Relaxed structures: PNO

In PNO, one P atom in 18 was replaced by Si or As. All runs used one cell of 54 atoms, in which the atoms and the lattice relaxed.

PNO (P32), relaxed in HSE06:
{"group": "P3_2", "cell": {"a": 4.74, "c": 5.236}, "sites": [["N", "3a", 0.0722, 0.2782, 0.8793], ["O", "3a", 0.4803, 0.094, 0.7721], ["P", "3a", 0.3203, 0.1914, 0.9996]]}

Si substituting for P in PNO (P32), 1 in 18, spin-polarized, relaxed in HSE06:
54
Lattice="-7.1501 4.0857 -0.0229 -7.1922 -4.1587 -0.0062 4.8023 0.0028 10.4939" pbc="T T T"
P -10.629 1.886 -0.011
P -5.852 1.965 -0.011
O -11.256 0.526 0.495
O -1.738 0.488 0.576
O -6.406 0.614 0.578
N -8.167 -1.124 1.091
N -5.927 3.056 1.1
N -3.579 -1.164 1.164
P -12.086 -0.113 1.712
P -7.239 -0.08 1.754
P -2.56 -0.125 1.751
O -5.756 -2.976 2.306
O -8.14 1.1 2.307
O -3.42 1.1 2.288
N -11.09 -0.61 2.803
N -1.611 -0.574 2.905
N -6.259 -0.531 2.882
P -5.927 -1.926 3.499
P -8.336 2.149 3.497
P -3.553 2.17 3.459
O -9.272 -1.857 4.021
O -4.469 -1.803 4.1
O -6.867 2.343 4.062
N -6.872 -2.549 4.571
N -9.232 1.5 4.597
N -4.468 1.584 4.574
P -5.843 1.932 5.215
P -1.064 1.954 5.207
P -3.451 -2.2 5.262
O -4.074 -3.538 5.836
O -6.463 0.581 5.765
O -1.648 0.608 5.811
N -8.34 -1.089 6.289
N -5.89 3.002 6.344
N -3.488 -1.092 6.359
P -7.317 -0.101 6.927
P -2.505 -0.057 6.984
P 2.244 -0.052 7.001
O -8.17 1.124 7.503
O -3.365 1.144 7.542
O 1.345 1.137 7.516
N -6.358 -0.573 8.045
N -1.523 -0.521 8.114
N -3.938 3.569 8.114
P -5.969 -1.943 8.692
P -1.098 -1.897 8.695
P -3.547 2.191 8.742
O -4.521 -1.818 9.222
O 0.34 -1.744 9.302
O -2.086 2.353 9.32
N -1.996 -2.596 9.821
N -4.454 1.548 9.83
N 0.31 1.623 9.813
Si -3.538 -2.281 10.447

Si substituting for P in PNO (P32), 1 in 18, spin-polarized, relaxed in PBEsol:
54
Lattice="-7.1407 4.0814 -0.0193 -7.1676 -4.128 -0.0028 4.7857 -0.0056 10.5068" pbc="T T T"
P -10.606 1.888 -0.01
P -5.836 1.943 -0.013
O -11.242 0.507 0.472
O -1.743 0.456 0.543
O -6.438 0.574 0.524
N -5.934 3 1.143
N -3.587 -1.184 1.199
N -8.223 -1.148 1.187
P -12.069 -0.099 1.719
P -2.564 -0.115 1.749
P -7.261 -0.062 1.757
O -5.775 -2.949 2.287
O -3.437 1.128 2.261
O -8.143 1.152 2.282
N -11.058 -0.545 2.836
N -6.241 -0.495 2.875
N -1.609 -0.517 2.934
P -5.906 -1.9 3.502
P -8.316 2.186 3.51
P -3.538 2.183 3.465
O -9.217 -1.815 4.013
O -6.826 2.37 4.049
O -4.425 -1.772 4.071
N -6.824 -2.526 4.608
N -9.186 1.503 4.624
N -4.436 1.574 4.597
P -5.827 1.92 5.23
P -1.062 1.936 5.228
P -3.436 -2.196 5.269
O -6.454 0.547 5.738
O -4.072 -3.555 5.803
O -1.656 0.568 5.792
N -8.344 -1.094 6.34
N -3.511 -1.106 6.394
N -5.906 2.975 6.386
P -7.317 -0.077 6.953
P -2.513 -0.061 7.009
P 2.226 -0.052 7.014
O -8.158 1.181 7.467
O -3.385 1.166 7.527
O 1.337 1.168 7.502
N -6.35 -0.515 8.095
N -3.939 3.595 8.147
N -1.529 -0.493 8.155
P -5.94 -1.899 8.72
P -1.115 -1.894 8.743
P -3.537 2.202 8.759
O -4.48 -1.757 9.243
O 0.374 -1.729 9.288
O -2.053 2.367 9.302
N 0.331 1.592 9.844
N -1.966 -2.608 9.855
N -4.418 1.54 9.873
Si -3.49 -2.275 10.463

Si substituting for P in PNO (P32), 1 in 18, spin-polarized, relaxed in r2SCAN:
54
Lattice="-7.112 4.0646 -0.022 -7.1478 -4.1267 -0.006 4.7739 0.0001 10.4749" pbc="T T T"
P -10.566 1.872 -0.011
P -5.812 1.941 -0.014
O -11.201 0.503 0.474
O -6.395 0.58 0.54
O -1.738 0.459 0.55
N -8.156 -1.144 1.136
N -5.911 3.004 1.125
N -3.577 -1.177 1.184
P -12.029 -0.108 1.711
P -2.558 -0.121 1.746
P -7.218 -0.068 1.753
O -5.748 -2.943 2.282
O -8.115 1.124 2.279
O -3.418 1.119 2.261
N -11.026 -0.565 2.819
N -6.225 -0.5 2.88
N -1.607 -0.535 2.918
P -5.884 -1.901 3.492
P -8.282 2.162 3.495
P -3.523 2.172 3.456
O -9.186 -1.827 3.994
O -6.798 2.342 4.03
O -4.411 -1.781 4.063
N -6.801 -2.528 4.589
N -9.15 1.494 4.609
N -4.413 1.572 4.588
P -5.802 1.911 5.21
P -1.053 1.931 5.207
P -3.423 -2.195 5.253
O -6.434 0.551 5.729
O -4.059 -3.544 5.794
O -1.65 0.575 5.778
N -8.312 -1.098 6.308
N -3.492 -1.105 6.369
N -5.881 2.967 6.355
P -7.291 -0.089 6.923
P -2.506 -0.059 6.979
P 2.217 -0.051 6.99
O -8.136 1.156 7.46
O -3.369 1.158 7.506
O 1.329 1.16 7.479
N -6.332 -0.529 8.059
N -1.523 -0.491 8.122
N -3.927 3.577 8.117
P -5.924 -1.906 8.682
P -1.097 -1.878 8.697
P -3.522 2.193 8.729
O -4.468 -1.778 9.197
O 0.369 -1.726 9.262
O -2.046 2.35 9.276
N -1.961 -2.588 9.82
N -4.399 1.536 9.838
N 0.336 1.599 9.814
Si -3.497 -2.28 10.42
